Relaxed structures: Mn7Ga2O6

In Mn7Ga2O6, every Ga atom was replaced by Al, Fe or In. Each began in the structure of Mn7Ga2O6, and the atoms and the lattice relaxed within its symmetry.

Mn7Ga2O6 (C2/m), spin-polarized, relaxed in HSE06:
{"group": "C2/m", "cell": {"a": 17.889, "b": 3.035, "c": 7.777, "beta": 106.52}, "sites": [["Ga", "4i", 0.0564, 0, 0.6674], ["Mn", "2a", 0, 0, 0], ["Mn", "4i", 0.0739, 0.5, 0.3531], ["Mn", "4i", 0.171, 0.5, 0.9793], ["Mn", "4i", 0.2257, 0, 0.6477], ["O", "4i", 0.0707, 0.5, 0.0802], ["O", "4i", 0.182, 0.5, 0.466], ["O", "4i", 0.2372, 0, 0.1424]]}

Mn7Al2O6 (C2/m), spin-polarized, relaxed in PBEsol:
{"group": "C2/m", "cell": {"a": 16.925, "b": 2.832, "c": 7.048, "beta": 105.0}, "sites": [["Al", "4i", 0.0622, 0, 0.6848], ["Mn", "2a", 0, 0, 0], ["Mn", "4i", 0.0678, 0.5, 0.3799], ["Mn", "4i", 0.1597, 0.5, 0.9655], ["Mn", "4i", 0.2092, 0, 0.6491], ["O", "4i", 0.0762, 0.5, 0.1078], ["O", "4i", 0.1838, 0.5, 0.4611], ["O", "4i", 0.2483, 0, 0.1604]]}

Mn7Al2O6 (C2/m), spin-polarized, relaxed in HSE06:
{"group": "C2/m", "cell": {"a": 18.02, "b": 3.015, "c": 7.821, "beta": 107.04}, "sites": [["Al", "4i", 0.056, 0, 0.6635], ["Mn", "2a", 0, 0, 0], ["Mn", "4i", 0.0745, 0.5, 0.3506], ["Mn", "4i", 0.1701, 0.5, 0.9742], ["Mn", "4i", 0.2285, 0, 0.6504], ["O", "4i", 0.0706, 0.5, 0.0803], ["O", "4i", 0.1821, 0.5, 0.4692], ["O", "4i", 0.235, 0, 0.1399]]}

Mn7Fe2O6 (C2/m), spin-polarized, unstable to distortion according to a learned potential, relaxed in PBEsol (doubtful):
{"group": "C2/m", "cell": {"a": 16.143, "b": 2.82, "c": 6.929, "beta": 105.54}, "sites": [["Fe", "4i", 0.0647, 0, 0.6773], ["Mn", "2a", 0, 0, 0], ["Mn", "4i", 0.0609, 0.5, 0.3881], ["Mn", "4i", 0.1541, 0.5, 0.9536], ["Mn", "4i", 0.2086, 0, 0.648], ["O", "4i", 0.0757, 0.5, 0.1145], ["O", "4i", 0.1814, 0.5, 0.4594], ["O", "4i", 0.2478, 0, 0.16]]}

Mn7Fe2O6 (C2/m), spin-polarized, unstable to distortion according to a learned potential, relaxed in HSE06 (doubtful: the run may have ended in a false, metastable or unconverged electronic or spin state):
{"group": "C2/m", "cell": {"a": 17.794, "b": 2.874, "c": 7.576, "beta": 107.38}, "sites": [["Fe", "4i", 0.0537, 0, 0.6566], ["Mn", "2a", 0, 0, 0], ["Mn", "4i", 0.0738, 0.5, 0.3631], ["Mn", "4i", 0.1583, 0.5, 0.9555], ["Mn", "4i", 0.2147, 0, 0.6564], ["O", "4i", 0.0745, 0.5, 0.0902], ["O", "4i", 0.1863, 0.5, 0.4847], ["O", "4i", 0.2491, 0, 0.1627]]}

Mn7In2O6 (C2/m), spin-polarized, relaxed in PBEsol:
{"group": "C2/m", "cell": {"a": 17.6, "b": 2.893, "c": 7.325, "beta": 105.56}, "sites": [["In", "4i", 0.0635, 0, 0.6856], ["Mn", "2a", 0, 0, 0], ["Mn", "4i", 0.0762, 0.5, 0.3607], ["Mn", "4i", 0.1662, 0.5, 0.9785], ["Mn", "4i", 0.2151, 0, 0.6516], ["O", "4i", 0.0755, 0.5, 0.0924], ["O", "4i", 0.1865, 0.5, 0.471], ["O", "4i", 0.2469, 0, 0.1613]]}

Mn7Fe2O6 (C2/m), held on the lattice of Mn7Ga2O6, spin-polarized, relaxed in r2SCAN:
{"group": "C2/m", "cell": {"a": 17.394, "b": 2.962, "c": 7.413, "beta": 105.24}, "sites": [["Fe", "4i", 0.0534, 0, 0.6589], ["Mn", "2a", 0, 0, 0], ["Mn", "4i", 0.0739, 0.5, 0.3662], ["Mn", "4i", 0.1544, 0.5, 0.944], ["Mn", "4i", 0.2126, 0, 0.6514], ["O", "4i", 0.0743, 0.5, 0.0903], ["O", "4i", 0.187, 0.5, 0.4741], ["O", "4i", 0.2466, 0.5, 0.8319]]}

Mn7Fe2O6 (C2/m), held on the lattice of Mn7Ga2O6, spin-polarized, relaxed in PBEsol (doubtful):
{"group": "C2/m", "cell": {"a": 16.773, "b": 2.842, "c": 7.063, "beta": 104.32}, "sites": [["Fe", "4i", 0.0597, 0, 0.6658], ["Mn", "2a", 0, 0, 0], ["Mn", "4i", 0.0623, 0.5, 0.3845], ["Mn", "4i", 0.1472, 0.5, 0.9386], ["Mn", "4i", 0.2047, 0, 0.6407], ["O", "4i", 0.0736, 0.5, 0.1076], ["O", "4i", 0.1804, 0.5, 0.4552], ["O", "4i", 0.2398, 0.5, 0.826]]}

Mn7Fe2O6 (C2/m), held on the lattice of Mn7Ga2O6, spin-polarized, relaxed in HSE06:
{"group": "C2/m", "cell": {"a": 17.93, "b": 3.031, "c": 7.775, "beta": 106.82}, "sites": [["Fe", "4i", 0.0541, 0, 0.6463], ["Mn", "2a", 0, 0, 0], ["Mn", "4i", 0.073, 0.5, 0.3453], ["Mn", "4i", 0.1691, 0.5, 0.9698], ["Mn", "4i", 0.2315, 0, 0.6552], ["O", "4i", 0.0713, 0.5, 0.0762], ["O", "4i", 0.1797, 0.5, 0.4793], ["O", "4i", 0.2354, 0, 0.1395]]}
